Relaxed structures: In3Al3As2Sb4

The amount of Te in In3Al3As2Sb4 was varied, by putting it in place of one Sb atom (site 4 of 4) in cells of 48, 24 and 12 atoms. In each cell the atoms and the lattice relaxed.

In3Al3As2Sb4 (Cm), relaxed in r2SCAN (our DFT code):
{"group": "Cm", "cell": {"a": 19.111, "b": 4.383, "c": 8.811, "beta": 103.71}, "sites": [["Al", "2a", 0.0057, 0, 0.0165], ["Al", "2a", 0.1624, 0.5, 0.3429], ["Al", "2a", 0.3263, 0, 0.6603], ["As", "2a", 0.0882, 0, 0.2918], ["As", "2a", 0.2519, 0.5, 0.6106], ["In", "2a", 0.003, 0, 0.4921], ["In", "2a", 0.172, 0.5, 0.8202], ["In", "2a", 0.3323, 0, 0.1647], ["Sb", "2a", 0.0825, 0, 0.799], ["Sb", "2a", 0.2427, 0.5, 0.1339], ["Sb", "2a", 0.413, 0, 0.4666], ["Sb", "2a", 0.4199, 0, 0.9513]]}

In3Al3As2Sb4 (Cm), relaxed in PBEsol (our DFT code):
{"group": "Cm", "cell": {"a": 19.018, "b": 4.369, "c": 8.779, "beta": 103.7}, "sites": [["Al", "2a", 0.1739, 0.5, 0.3392], ["Al", "2a", 0.3378, 0, 0.6567], ["Al", "2a", 0.4943, 0.5, 0.9829], ["As", "2a", 0.2479, 0, 0.3895], ["As", "2a", 0.4117, 0.5, 0.7078], ["In", "2a", 0.1676, 0.5, 0.8356], ["In", "2a", 0.3279, 0, 0.1804], ["In", "2a", 0.497, 0.5, 0.5081], ["Sb", "2a", 0.08, 0.5, 0.049], ["Sb", "2a", 0.0869, 0.5, 0.5333], ["Sb", "2a", 0.2575, 0, 0.8666], ["Sb", "2a", 0.4175, 0.5, 0.2009]]}

In3Al3As2Sb4 (Cm), relaxed in N12 (VASP):
{"group": "Cm", "cell": {"a": 18.978, "b": 4.355, "c": 8.754, "beta": 103.72}, "sites": [["Al", "2a", 0.1739, 0.5, 0.3399], ["Al", "2a", 0.3377, 0, 0.657], ["Al", "2a", 0.4942, 0.5, 0.9832], ["As", "2a", 0.248, 0, 0.3897], ["As", "2a", 0.4117, 0.5, 0.7085], ["In", "2a", 0.1675, 0.5, 0.8356], ["In", "2a", 0.3279, 0, 0.1796], ["In", "2a", 0.497, 0.5, 0.5079], ["Sb", "2a", 0.0797, 0.5, 0.0497], ["Sb", "2a", 0.0872, 0.5, 0.533], ["Sb", "2a", 0.2574, 0, 0.8656], ["Sb", "2a", 0.4177, 0.5, 0.2003]]}

In3Al3As2Sb4 (Cm), relaxed in r2SCAN+SOC (our DFT code):
{"group": "Cm", "cell": {"a": 19.113, "b": 4.381, "c": 8.809, "beta": 103.71}, "sites": [["Al", "2a", 0.1738, 0.5, 0.3397], ["Al", "2a", 0.3376, 0, 0.6571], ["Al", "2a", 0.4943, 0.5, 0.9836], ["As", "2a", 0.2482, 0, 0.3894], ["As", "2a", 0.4119, 0.5, 0.7084], ["In", "2a", 0.1676, 0.5, 0.8352], ["In", "2a", 0.3279, 0, 0.1796], ["In", "2a", 0.4969, 0.5, 0.508], ["Sb", "2a", 0.0801, 0.5, 0.0488], ["Sb", "2a", 0.0869, 0.5, 0.5332], ["Sb", "2a", 0.2573, 0, 0.866], ["Sb", "2a", 0.4174, 0.5, 0.201]]}

In3Al3As2Sb4 (Cm), relaxed in HSE06 (our DFT code):
{"group": "Cm", "cell": {"a": 19.113, "b": 4.379, "c": 8.796, "beta": 103.69}, "sites": [["Al", "2a", 0.1736, 0.5, 0.3396], ["Al", "2a", 0.3376, 0, 0.6575], ["Al", "2a", 0.4946, 0.5, 0.9843], ["As", "2a", 0.2482, 0, 0.389], ["As", "2a", 0.4121, 0.5, 0.7085], ["In", "2a", 0.1676, 0.5, 0.835], ["In", "2a", 0.328, 0, 0.1793], ["In", "2a", 0.497, 0.5, 0.5078], ["Sb", "2a", 0.0802, 0.5, 0.0486], ["Sb", "2a", 0.0867, 0.5, 0.5333], ["Sb", "2a", 0.257, 0, 0.866], ["Sb", "2a", 0.4173, 0.5, 0.2011]]}

Te substituting for Sb (site 4 of 4) in In3Al3As2Sb4 (Cm), 6.25% Te, relaxed in r2SCAN (our DFT code):
48
Lattice="-7.5527 2.1935 -8.5038 -9.5963 -6.5822 0.0657 -2.0441 8.7775 8.5712" pbc="T T T"
Al -7.493 2.192 -8.365
Sb -12.761 -2.177 -7.284
In -11.09 0.013 -7.083
As -6.466 2.193 -6.029
Al -14.763 -2.199 -5.517
Sb -10.202 -0.001 -4.486
Sb -10.175 4.392 -4.482
In -8.504 2.192 -4.295
As -13.571 -2.195 -3.247
As -13.566 2.194 -3.24
Al -12.315 -4.388 -2.78
Al -12.265 -0.001 -2.813
Al -12.25 4.383 -2.827
Sb -7.607 2.195 -1.671
Sb -7.593 6.588 -1.666
Sb -7.59 -2.219 -1.643
In -5.932 0.005 -1.493
In -5.927 4.385 -1.491
In -15.518 2.205 -1.427
Sb -11.032 -4.387 -0.35
Sb -11.026 -0.002 -0.355
Sb -11.026 8.776 -0.354
Sb -11.01 4.388 -0.345
Al -9.531 -2.193 0.208
Al -9.521 2.185 0.196
Al -9.516 6.59 0.194
Sb -5.212 0 1.19
Sb -5.21 4.386 1.191
Sb -14.809 2.179 1.272
In -3.553 2.193 1.436
In -13.178 4.388 1.425
In -13.138 -0.013 1.482
As -8.503 -2.194 2.543
As -8.484 2.201 2.531
As -8.488 6.576 2.533
Al -7.184 -0.011 2.984
Al -7.175 4.389 2.988
Al -7.199 8.79 2.985
Sb -12.243 0.003 4.078
Te -12.224 4.388 4.105
In -10.54 -2.186 4.279
In -10.473 2.104 4.294
In -10.477 6.674 4.299
As -6 4.388 5.263
As -6.019 8.777 5.26
Al -4.705 6.587 5.689
Sb -9.642 2.219 6.925
In -7.928 4.384 7.088

Te substituting for Sb (site 4 of 4) in In3Al3As2Sb4 (Cm), 6.25% Te, relaxed in PBEsol (our DFT code):
48
Lattice="-7.5217 2.1868 -8.4794 -9.5449 -6.5627 0.0546 -2.02 8.7464 8.5316" pbc="T T T"
Al -7.466 2.185 -8.337
Sb -12.701 -2.168 -7.271
In -11.037 0.015 -7.072
As -6.439 2.185 -6.009
Al -14.695 -2.193 -5.513
Sb -10.151 0.001 -4.482
Sb -10.119 4.378 -4.478
In -8.464 2.182 -4.287
As -13.494 -2.189 -3.256
As -13.491 2.186 -3.246
Al -12.251 -4.376 -2.783
Al -12.204 -0.001 -2.816
Al -12.185 4.365 -2.829
Sb -7.566 2.189 -1.676
Sb -7.548 6.566 -1.67
Sb -7.546 -2.215 -1.642
In -5.901 0.005 -1.501
In -5.892 4.368 -1.499
In -15.434 2.198 -1.444
Sb -10.973 -4.374 -0.366
Sb -10.965 -0.004 -0.373
Sb -10.95 4.371 -0.361
Sb -10.963 8.744 -0.374
Al -9.482 -2.188 0.2
Al -9.47 2.176 0.186
Al -9.464 6.565 0.182
Sb -5.185 -0.001 1.172
Sb -14.728 2.165 1.243
Sb -5.181 4.369 1.172
In -3.531 2.184 1.424
In -13.103 4.369 1.406
In -13.063 -0.018 1.455
As -8.455 -2.188 2.529
As -8.435 2.191 2.514
As -8.439 6.55 2.516
Al -7.145 -0.012 2.964
Al -7.133 4.371 2.967
Al -7.16 8.756 2.962
Sb -12.17 -0.001 4.043
Te -12.145 4.37 4.068
In -10.479 -2.179 4.253
In -10.415 2.097 4.267
In -10.418 6.646 4.273
As -5.951 4.37 5.23
As -5.971 8.744 5.224
Al -4.672 6.562 5.66
Sb -9.579 2.212 6.887
In -7.867 4.364 7.049

Te substituting for Sb (site 4 of 4) in In3Al3As2Sb4 (Cm), 6.25% Te, relaxed in N12 (VASP):
48
Lattice="-7.5006 2.1797 -8.4487 -9.5278 -6.5386 0.0637 -2.0241 8.7133 8.5082" pbc="T T T"
Al -7.44 2.178 -8.308
Sb -12.677 -2.159 -7.235
In -11.011 0.014 -7.041
As -6.416 2.178 -5.993
Al -14.659 -2.186 -5.484
Sb -10.136 0.002 -4.456
Sb -10.106 4.362 -4.453
In -8.443 2.177 -4.266
As -13.468 -2.182 -3.233
As -13.463 2.177 -3.227
Al -12.222 -4.359 -2.772
Al -12.18 -0.003 -2.8
Al -12.162 4.35 -2.815
Sb -7.558 2.18 -1.656
Sb -7.542 6.541 -1.652
Sb -7.539 -2.207 -1.625
In -5.892 0.004 -1.487
In -5.885 4.352 -1.486
In -15.408 2.187 -1.425
Sb -10.945 -4.358 -0.358
Sb -10.939 -0.005 -0.365
Sb -10.923 4.355 -0.357
Sb -10.937 8.712 -0.368
Al -9.46 -2.18 0.206
Al -9.45 2.167 0.195
Al -9.445 6.541 0.19
Sb -5.181 -0.002 1.181
Sb -5.176 4.353 1.181
Sb -14.707 2.158 1.258
In -3.526 2.175 1.422
In -13.08 4.354 1.411
In -13.041 -0.016 1.464
As -8.435 -2.182 2.522
As -8.416 2.183 2.508
As -8.418 6.527 2.507
Al -7.132 -0.013 2.961
Al -7.121 4.356 2.964
Al -7.145 8.726 2.958
Sb -12.159 -0.001 4.047
Te -12.14 4.355 4.076
In -10.462 -2.173 4.249
In -10.398 2.089 4.263
In -10.399 6.623 4.267
As -5.945 4.354 5.219
As -5.966 8.713 5.214
Al -4.669 6.539 5.644
Sb -9.573 2.2 6.882
In -7.865 4.347 7.034

Te substituting for Sb (site 4 of 4) in In3Al3As2Sb4 (Cm), 6.25% Te, relaxed in HSE06 (our DFT code):
48
Lattice="-7.5417 2.1933 -8.4956 -9.5751 -6.5701 0.0622 -2.0467 8.7763 8.5677" pbc="T T T"
Al -7.483 2.193 -8.36
Sb -12.735 -2.171 -7.282
In -11.073 0.018 -7.078
As -6.458 2.192 -6.019
Al -14.734 -2.188 -5.518
Sb -10.184 0.003 -4.486
Sb -10.159 4.391 -4.48
In -8.494 2.193 -4.289
As -13.546 -2.184 -3.243
As -13.546 2.202 -3.232
Al -12.287 -4.376 -2.774
Al -12.24 0.009 -2.809
Al -12.227 4.387 -2.819
Sb -7.595 2.196 -1.671
Sb -7.584 6.586 -1.664
Sb -7.575 -2.214 -1.645
In -5.924 0.009 -1.491
In -5.922 4.384 -1.487
In -15.496 2.214 -1.423
Sb -11.01 -4.375 -0.351
Sb -11.008 0.006 -0.354
Sb -10.995 4.394 -0.342
Sb -11.015 8.777 -0.349
Al -9.514 -2.183 0.203
Al -9.507 2.192 0.193
Al -9.505 6.593 0.192
Sb -5.2 0.003 1.185
Sb -5.201 4.385 1.188
Sb -14.782 2.187 1.269
In -3.55 2.196 1.433
In -13.157 4.396 1.428
In -13.116 -0.002 1.48
As -8.489 -2.183 2.543
As -8.475 2.207 2.533
As -8.482 6.576 2.537
Al -7.169 -0.003 2.979
Al -7.162 4.393 2.985
Al -7.191 8.789 2.984
Sb -12.221 0.011 4.071
Te -12.204 4.393 4.1
In -10.523 -2.175 4.275
In -10.461 2.114 4.292
In -10.469 6.676 4.298
As -5.993 4.391 5.265
As -6.014 8.776 5.262
Al -4.696 6.587 5.69
Sb -9.627 2.225 6.919
In -7.921 4.39 7.086

Te substituting for Sb (site 4 of 4) in In3Al3As2Sb4 (Cm), 12.5% Te, relaxed in r2SCAN (our DFT code):
24
Lattice="0.0103 8.8208 0.0055 2.0619 -0.003 -8.5923 -9.5855 -2.2165 0.0884" pbc="T T T"
Al -7.439 2.179 -8.365
Al -7.441 6.607 -8.361
Sb -3.157 0.011 -7.38
Sb -3.143 4.387 -7.361
In -1.465 2.195 -7.18
In -1.516 6.61 -7.223
As -6.414 2.201 -6.034
As -6.406 6.599 -6.034
Al -5.125 -0.013 -5.573
Al -5.122 4.399 -5.566
Sb -0.622 2.204 -4.56
Te -0.569 6.617 -4.531
In -8.419 -2.125 -4.282
In -8.413 2.1 -4.269
As -3.952 -0.005 -3.299
As -3.932 4.396 -3.302
Al -2.679 2.192 -2.866
Al -2.716 6.609 -2.844
Sb -7.571 2.224 -1.631
Sb -7.586 6.588 -1.636
In -5.924 -0.017 -1.493
In -5.873 4.415 -1.477
Sb -1.413 2.205 -0.422
Sb -1.398 6.614 -0.408

Te substituting for Sb (site 4 of 4) in In3Al3As2Sb4 (Cm), 12.5% Te, relaxed in PBEsol (our DFT code):
24
Lattice="0.0147 8.7834 0.0081 2.0463 -0.0045 -8.5608 -9.5342 -2.2119 0.0826" pbc="T T T"
Al -7.401 2.163 -8.332
Al -7.404 6.572 -8.326
Sb -3.15 0.008 -7.359
Sb -3.133 4.363 -7.337
In -1.46 2.181 -7.165
In -1.509 6.577 -7.195
As -6.381 2.187 -6.009
As -6.369 6.567 -6.01
Al -5.109 -0.018 -5.551
Al -5.103 4.375 -5.542
Sb -0.626 2.196 -4.552
Te -0.56 6.59 -4.518
In -8.38 -2.121 -4.271
In -8.372 2.087 -4.251
As -3.928 -0.01 -3.292
As -3.901 4.374 -3.295
Al -2.663 2.176 -2.853
Al -2.691 6.577 -2.829
Sb -7.525 2.216 -1.625
Sb -7.545 6.555 -1.632
In -5.891 -0.023 -1.496
In -5.831 4.399 -1.477
Sb -1.4 2.196 -0.429
Sb -1.385 6.585 -0.408

Te substituting for Sb (site 4 of 4) in In3Al3As2Sb4 (Cm), 12.5% Te, relaxed in N12 (VASP):
24
Lattice="0.0105 8.7577 0.0056 2.0409 -0.0031 -8.5351 -9.516 -2.201 0.0811" pbc="T T T"
Al -7.389 2.164 -8.311
Al -7.394 6.558 -8.305
Sb -3.145 0.013 -7.332
Sb -3.132 4.353 -7.313
In -1.511 6.563 -7.174
In -1.457 2.18 -7.138
As -6.366 2.182 -6.002
As -6.359 6.55 -6.002
Al -5.094 -0.016 -5.539
Al -5.091 4.366 -5.533
Sb -0.631 2.191 -4.531
Te -0.573 6.572 -4.499
In -8.363 -2.107 -4.257
In -8.356 2.086 -4.243
As -3.922 -0.008 -3.286
As -3.9 4.365 -3.289
Al -2.661 2.174 -2.849
Al -2.687 6.561 -2.833
Sb -7.52 2.21 -1.618
Sb -7.541 6.54 -1.623
In -5.884 -0.019 -1.488
In -5.83 4.388 -1.473
Sb -1.393 2.189 -0.431
Sb -1.38 6.565 -0.414

Te substituting for Sb (site 4 of 4) in In3Al3As2Sb4 (Cm), 12.5% Te, relaxed in HSE06 (our DFT code):
24
Lattice="0.0086 8.8151 0.0048 2.0566 -0.0027 -8.583 -9.5703 -2.2133 0.0861" pbc="T T T"
Al -7.44 2.177 -8.366
Al -7.441 6.601 -8.364
Sb -3.144 0.014 -7.365
Sb -3.126 4.39 -7.35
In -1.457 2.197 -7.168
In -1.507 6.612 -7.209
As -6.418 2.199 -6.031
As -6.411 6.592 -6.032
Al -5.132 -0.014 -5.577
Al -5.125 4.395 -5.577
Sb -0.61 2.207 -4.555
Te -0.562 6.614 -4.524
In -8.403 -2.121 -4.268
In -8.395 2.106 -4.252
As -3.956 -0.005 -3.302
As -3.936 4.394 -3.308
Al -2.676 2.189 -2.876
Al -2.717 6.604 -2.846
Sb -7.553 2.224 -1.622
Sb -7.569 6.587 -1.63
In -5.91 -0.014 -1.482
In -5.861 4.416 -1.469
Sb -1.418 2.199 -0.433
Sb -1.402 6.606 -0.416

Te substituting for Sb (site 4 of 4) in In3Al3As2Sb4 (Cm), 25% Te, relaxed in r2SCAN (our DFT code):
12
Lattice="0 4.3958 0 -2.1853 0 8.664 9.6517 -2.1979 -0.2108" pbc="T T T"
Al 0.082 0 0.1
Sb 4.43 2.198 1.107
In 6.098 0 1.228
As 1.118 0 2.391
Al 2.403 2.198 2.863
Te 6.865 0 3.979
In -0.865 0 4.24
As 3.467 2.198 5.191
Al 4.702 0 5.628
Sb -0.177 0 6.937
In 1.527 2.198 7.058
Sb 6.044 0 8.043

Te substituting for Sb (site 4 of 4) in In3Al3As2Sb4 (Cm), 25% Te, relaxed in PBEsol (our DFT code):
12
Lattice="0 4.4085 0 -2.123 0 8.642 9.5048 -2.2043 -0.178" pbc="T T T"
Al 0.063 0 0.116
Sb 4.341 2.204 1.131
In 5.994 0 1.22
As 1.074 0 2.42
Al 2.323 2.204 2.89
Te 6.806 0 3.951
In -0.841 0 4.277
As 3.468 2.204 5.168
Al 4.653 0 5.619
Sb -0.119 0 6.944
In 1.569 2.204 7.049
Sb 5.986 0 8.017

Te substituting for Sb (site 4 of 4) in In3Al3As2Sb4 (Cm), 25% Te, relaxed in N12 (VASP):
12
Lattice="0 4.3773 0 -2.1396 0 8.6007 9.5649 -2.1887 -0.1803" pbc="T T T"
Al 0.075 0 0.112
Sb 4.377 2.189 1.115
In 6.037 0 1.226
As 1.105 0 2.391
Al 2.373 2.189 2.861
Te 6.818 0 3.958
In -0.853 0 4.233
As 3.474 2.189 5.153
Al 4.687 0 5.599
Sb -0.147 0 6.906
In 1.547 2.189 7.01
Sb 6.029 0 7.99

Te substituting for Sb (site 4 of 4) in In3Al3As2Sb4 (Cm), 25% Te, relaxed in r2SCAN+SOC (our DFT code):
12
Lattice="0 4.395 0 -2.1865 0 8.663 9.6512 -2.1975 -0.2123" pbc="T T T"
Al 0.082 0 0.1
Sb 4.43 2.197 1.106
In 6.098 0 1.227
As 1.118 0 2.39
Al 2.403 2.198 2.861
Te 6.864 0 3.978
In -0.865 0 4.239
As 3.465 2.198 5.189
Al 4.7 0 5.627
Sb -0.178 0 6.936
In 1.526 2.198 7.056
Sb 6.042 0 8.042
